Relaxed structures: Ga2AsSb

Hydrostatic pressure was applied to Ga2AsSb. The atoms and the lattice relaxed at each pressure.

Ga2AsSb (P3m1), relaxed in GAM (VASP):
{"group": "P3m1", "cell": {"a": 4.293, "c": 14.138}, "sites": [["As", "1b", "1/3", "2/3", 0.1801], ["As", "1c", "2/3", "1/3", 0.9434], ["Ga", "1b", "1/3", "2/3", 0.5007], ["Ga", "1b", "1/3", "2/3", 0.9995], ["Ga", "1c", "2/3", "1/3", 0.2357], ["Ga", "1c", "2/3", "1/3", 0.7645], ["Sb", "1b", "1/3", "2/3", 0.6935], ["Sb", "1c", "2/3", "1/3", 0.4305]]}

Ga2AsSb (P3m1), relaxed in r2SCAN+rVV10 (our DFT code):
{"group": "P3m1", "cell": {"a": 4.147, "c": 13.681}, "sites": [["As", "1b", "1/3", "2/3", 0.1804], ["As", "1c", "2/3", "1/3", 0.9439], ["Ga", "1b", "1/3", "2/3", 0.5008], ["Ga", "1b", "1/3", "2/3", 0], ["Ga", "1c", "2/3", "1/3", 0.2356], ["Ga", "1c", "2/3", "1/3", 0.7647], ["Sb", "1b", "1/3", "2/3", 0.693], ["Sb", "1c", "2/3", "1/3", 0.4296]]}

Ga2AsSb (P3m1), at 2 GPa, relaxed in r2SCAN (our DFT code):
{"group": "P3m1", "cell": {"a": 4.121, "c": 13.591}, "sites": [["As", "1b", "1/3", "2/3", 0.1806], ["As", "1c", "2/3", "1/3", 0.9442], ["Ga", "1b", "1/3", "2/3", 0.0001], ["Ga", "1b", "1/3", "2/3", 0.5007], ["Ga", "1c", "2/3", "1/3", 0.2354], ["Ga", "1c", "2/3", "1/3", 0.7648], ["Sb", "1b", "1/3", "2/3", 0.6929], ["Sb", "1c", "2/3", "1/3", 0.4294]]}

Ga2AsSb (P3m1), at 2 GPa, relaxed in PBEsol (our DFT code):
{"group": "P3m1", "cell": {"a": 4.11, "c": 13.547}, "sites": [["As", "1b", "1/3", "2/3", 0.1806], ["As", "1c", "2/3", "1/3", 0.9448], ["Ga", "1b", "1/3", "2/3", 0.5008], ["Ga", "1b", "1/3", "2/3", 0.9997], ["Ga", "1c", "2/3", "1/3", 0.2349], ["Ga", "1c", "2/3", "1/3", 0.7654], ["Sb", "1b", "1/3", "2/3", 0.6929], ["Sb", "1c", "2/3", "1/3", 0.429]]}

Ga2AsSb (P3m1), at 2 GPa, relaxed in WC (GPAW):
{"group": "P3m1", "cell": {"a": 4.123, "c": 13.583}, "sites": [["As", "1b", "1/3", "2/3", 0.181], ["As", "1c", "2/3", "1/3", 0.9446], ["Ga", "1b", "1/3", "2/3", 0.5007], ["Ga", "1b", "1/3", "2/3", 0.9997], ["Ga", "1c", "2/3", "1/3", 0.2356], ["Ga", "1c", "2/3", "1/3", 0.7646], ["Sb", "1b", "1/3", "2/3", 0.6926], ["Sb", "1c", "2/3", "1/3", 0.4292]]}

Ga2AsSb (P3m1), at 2 GPa, relaxed in GAM (VASP):
{"group": "P3m1", "cell": {"a": 4.234, "c": 13.956}, "sites": [["As", "1b", "1/3", "2/3", 0.1803], ["As", "1c", "2/3", "1/3", 0.9435], ["Ga", "1b", "1/3", "2/3", 0.501], ["Ga", "1b", "1/3", "2/3", 0.9994], ["Ga", "1c", "2/3", "1/3", 0.2359], ["Ga", "1c", "2/3", "1/3", 0.7642], ["Sb", "1b", "1/3", "2/3", 0.6932], ["Sb", "1c", "2/3", "1/3", 0.4303]]}

Ga2AsSb (P3m1), at 2 GPa, relaxed in r2SCAN+rVV10 (our DFT code):
{"group": "P3m1", "cell": {"a": 4.105, "c": 13.542}, "sites": [["As", "1b", "1/3", "2/3", 0.1806], ["As", "1c", "2/3", "1/3", 0.9444], ["Ga", "1b", "1/3", "2/3", 0.5008], ["Ga", "1b", "1/3", "2/3", 0], ["Ga", "1c", "2/3", "1/3", 0.2353], ["Ga", "1c", "2/3", "1/3", 0.765], ["Sb", "1b", "1/3", "2/3", 0.6928], ["Sb", "1c", "2/3", "1/3", 0.4292]]}

Ga2AsSb (P3m1), at 4 GPa, relaxed in r2SCAN (our DFT code):
{"group": "P3m1", "cell": {"a": 4.083, "c": 13.477}, "sites": [["As", "1b", "1/3", "2/3", 0.1805], ["As", "1c", "2/3", "1/3", 0.9444], ["Ga", "1b", "1/3", "2/3", 0.5008], ["Ga", "1b", "1/3", "2/3", 0.9999], ["Ga", "1c", "2/3", "1/3", 0.2354], ["Ga", "1c", "2/3", "1/3", 0.7651], ["Sb", "1b", "1/3", "2/3", 0.6928], ["Sb", "1c", "2/3", "1/3", 0.4291]]}

Ga2AsSb (P3m1), at 4 GPa, relaxed in PBEsol (our DFT code):
{"group": "P3m1", "cell": {"a": 4.071, "c": 13.43}, "sites": [["As", "1b", "1/3", "2/3", 0.1807], ["As", "1c", "2/3", "1/3", 0.9451], ["Ga", "1b", "1/3", "2/3", 0.5009], ["Ga", "1b", "1/3", "2/3", 0.9997], ["Ga", "1c", "2/3", "1/3", 0.2347], ["Ga", "1c", "2/3", "1/3", 0.7657], ["Sb", "1b", "1/3", "2/3", 0.6927], ["Sb", "1c", "2/3", "1/3", 0.4286]]}

Ga2AsSb (P3m1), at 4 GPa, relaxed in WC (GPAW):
{"group": "P3m1", "cell": {"a": 4.084, "c": 13.468}, "sites": [["As", "1b", "1/3", "2/3", 0.1811], ["As", "1c", "2/3", "1/3", 0.9449], ["Ga", "1b", "1/3", "2/3", 0.5008], ["Ga", "1b", "1/3", "2/3", 0.9997], ["Ga", "1c", "2/3", "1/3", 0.2354], ["Ga", "1c", "2/3", "1/3", 0.7649], ["Sb", "1b", "1/3", "2/3", 0.6924], ["Sb", "1c", "2/3", "1/3", 0.4289]]}

Ga2AsSb (P3m1), at 4 GPa, relaxed in GAM (VASP):
{"group": "P3m1", "cell": {"a": 4.183, "c": 13.804}, "sites": [["As", "1b", "1/3", "2/3", 0.1803], ["As", "1c", "2/3", "1/3", 0.9438], ["Ga", "1b", "1/3", "2/3", 0.5011], ["Ga", "1b", "1/3", "2/3", 0.9996], ["Ga", "1c", "2/3", "1/3", 0.2359], ["Ga", "1c", "2/3", "1/3", 0.7645], ["Sb", "1b", "1/3", "2/3", 0.693], ["Sb", "1c", "2/3", "1/3", 0.4298]]}

Ga2AsSb (P3m1), at 4 GPa, relaxed in r2SCAN+rVV10 (our DFT code):
{"group": "P3m1", "cell": {"a": 4.068, "c": 13.434}, "sites": [["As", "1b", "1/3", "2/3", 0.1805], ["As", "1c", "2/3", "1/3", 0.9446], ["Ga", "1b", "1/3", "2/3", 0.5009], ["Ga", "1b", "1/3", "2/3", 0.9999], ["Ga", "1c", "2/3", "1/3", 0.2352], ["Ga", "1c", "2/3", "1/3", 0.7653], ["Sb", "1b", "1/3", "2/3", 0.6927], ["Sb", "1c", "2/3", "1/3", 0.4288]]}

Ga2AsSb (P3m1), at 6 GPa, relaxed in r2SCAN (our DFT code):
{"group": "P3m1", "cell": {"a": 4.048, "c": 13.38}, "sites": [["As", "1b", "1/3", "2/3", 0.1805], ["As", "1c", "2/3", "1/3", 0.9445], ["Ga", "1b", "1/3", "2/3", 0.501], ["Ga", "1b", "1/3", "2/3", 0.9999], ["Ga", "1c", "2/3", "1/3", 0.2354], ["Ga", "1c", "2/3", "1/3", 0.7653], ["Sb", "1b", "1/3", "2/3", 0.6926], ["Sb", "1c", "2/3", "1/3", 0.4288]]}

Ga2AsSb (P3m1), at 6 GPa, relaxed in PBEsol (our DFT code):
{"group": "P3m1", "cell": {"a": 4.036, "c": 13.329}, "sites": [["As", "1b", "1/3", "2/3", 0.1807], ["As", "1c", "2/3", "1/3", 0.9453], ["Ga", "1b", "1/3", "2/3", 0.501], ["Ga", "1b", "1/3", "2/3", 0.9997], ["Ga", "1c", "2/3", "1/3", 0.2345], ["Ga", "1c", "2/3", "1/3", 0.766], ["Sb", "1b", "1/3", "2/3", 0.6925], ["Sb", "1c", "2/3", "1/3", 0.4282]]}

Ga2AsSb (P3m1), at 6 GPa, relaxed in WC (GPAW):
{"group": "P3m1", "cell": {"a": 4.05, "c": 13.368}, "sites": [["As", "1b", "1/3", "2/3", 0.1811], ["As", "1c", "2/3", "1/3", 0.9451], ["Ga", "1b", "1/3", "2/3", 0.5009], ["Ga", "1b", "1/3", "2/3", 0.9997], ["Ga", "1c", "2/3", "1/3", 0.2353], ["Ga", "1c", "2/3", "1/3", 0.7651], ["Sb", "1b", "1/3", "2/3", 0.6923], ["Sb", "1c", "2/3", "1/3", 0.4285]]}

Ga2AsSb (P3m1), at 6 GPa, relaxed in GAM (VASP):
{"group": "P3m1", "cell": {"a": 4.138, "c": 13.675}, "sites": [["As", "1b", "1/3", "2/3", 0.1803], ["As", "1c", "2/3", "1/3", 0.9441], ["Ga", "1b", "1/3", "2/3", 0.501], ["Ga", "1b", "1/3", "2/3", 0.9997], ["Ga", "1c", "2/3", "1/3", 0.2357], ["Ga", "1c", "2/3", "1/3", 0.765], ["Sb", "1b", "1/3", "2/3", 0.6928], ["Sb", "1c", "2/3", "1/3", 0.4293]]}

Ga2AsSb (P3m1), at 6 GPa, relaxed in r2SCAN+rVV10 (our DFT code):
{"group": "P3m1", "cell": {"a": 4.034, "c": 13.341}, "sites": [["As", "1b", "1/3", "2/3", 0.1805], ["As", "1c", "2/3", "1/3", 0.9447], ["Ga", "1b", "1/3", "2/3", 0.5011], ["Ga", "1b", "1/3", "2/3", 0.9999], ["Ga", "1c", "2/3", "1/3", 0.2353], ["Ga", "1c", "2/3", "1/3", 0.7655], ["Sb", "1b", "1/3", "2/3", 0.6925], ["Sb", "1c", "2/3", "1/3", 0.4286]]}

Ga2AsSb (P3m1), at 8 GPa, relaxed in r2SCAN (our DFT code):
{"group": "P3m1", "cell": {"a": 4.017, "c": 13.292}, "sites": [["As", "1b", "1/3", "2/3", 0.1805], ["As", "1c", "2/3", "1/3", 0.9447], ["Ga", "1b", "1/3", "2/3", 0.5011], ["Ga", "1b", "1/3", "2/3", 0.9999], ["Ga", "1c", "2/3", "1/3", 0.2354], ["Ga", "1c", "2/3", "1/3", 0.7654], ["Sb", "1b", "1/3", "2/3", 0.6925], ["Sb", "1c", "2/3", "1/3", 0.4285]]}

Ga2AsSb (P3m1), at 8 GPa, relaxed in PBEsol (our DFT code):
{"group": "P3m1", "cell": {"a": 4.005, "c": 13.227}, "sites": [["As", "1b", "1/3", "2/3", 0.1808], ["As", "1c", "2/3", "1/3", 0.9455], ["Ga", "1b", "1/3", "2/3", 0.501], ["Ga", "1b", "1/3", "2/3", 0.9998], ["Ga", "1c", "2/3", "1/3", 0.2345], ["Ga", "1c", "2/3", "1/3", 0.7661], ["Sb", "1b", "1/3", "2/3", 0.6924], ["Sb", "1c", "2/3", "1/3", 0.4279]]}

Ga2AsSb (P3m1), at 8 GPa, relaxed in WC (GPAW):
{"group": "P3m1", "cell": {"a": 4.019, "c": 13.27}, "sites": [["As", "1b", "1/3", "2/3", 0.1812], ["As", "1c", "2/3", "1/3", 0.9452], ["Ga", "1b", "1/3", "2/3", 0.5009], ["Ga", "1b", "1/3", "2/3", 0.9998], ["Ga", "1c", "2/3", "1/3", 0.2354], ["Ga", "1c", "2/3", "1/3", 0.7651], ["Sb", "1b", "1/3", "2/3", 0.6921], ["Sb", "1c", "2/3", "1/3", 0.4283]]}

Ga2AsSb (P3m1), at 8 GPa, relaxed in GAM (VASP):
{"group": "P3m1", "cell": {"a": 4.1, "c": 13.568}, "sites": [["As", "1b", "1/3", "2/3", 0.1804], ["As", "1c", "2/3", "1/3", 0.944], ["Ga", "1b", "1/3", "2/3", 0.5014], ["Ga", "1b", "1/3", "2/3", 0.9996], ["Ga", "1c", "2/3", "1/3", 0.2359], ["Ga", "1c", "2/3", "1/3", 0.7647], ["Sb", "1b", "1/3", "2/3", 0.6927], ["Sb", "1c", "2/3", "1/3", 0.4293]]}

Ga2AsSb (P3m1), at 8 GPa, relaxed in r2SCAN+rVV10 (our DFT code):
{"group": "P3m1", "cell": {"a": 4.003, "c": 13.257}, "sites": [["As", "1b", "1/3", "2/3", 0.1805], ["As", "1c", "2/3", "1/3", 0.9448], ["Ga", "1b", "1/3", "2/3", 0.5012], ["Ga", "1b", "1/3", "2/3", 0.9999], ["Ga", "1c", "2/3", "1/3", 0.2353], ["Ga", "1c", "2/3", "1/3", 0.7656], ["Sb", "1b", "1/3", "2/3", 0.6924], ["Sb", "1c", "2/3", "1/3", 0.4283]]}
